Relaxed structures: Zr3ZnN

One point defect at a time was put into Zr3ZnN: Zr vacancy (14-fold site); Zr vacancy (15-fold site). The perfect cell has 30 atoms. Its lattice was held, and the atoms relaxed.

Zr3ZnN (Cmcm), relaxed in r2SCAN:
{"group": "Cmcm", "cell": {"a": 3.353, "b": 11.478, "c": 8.887}, "sites": [["N", "4a", 0, 0, 0], ["Zn", "4c", 0, 0.2556, 0.75], ["Zr", "4c", 0, 0.0499, 0.25], ["Zr", "8f", 0, 0.3738, 0.0487]]}

Zr3ZnN (Cmcm), relaxed in PBEsol:
{"group": "Cmcm", "cell": {"a": 3.315, "b": 11.388, "c": 8.815}, "sites": [["N", "4a", 0, 0, 0], ["Zn", "4c", 0, 0.2559, 0.75], ["Zr", "4c", 0, 0.0489, 0.25], ["Zr", "8f", 0, 0.3738, 0.0488]]}
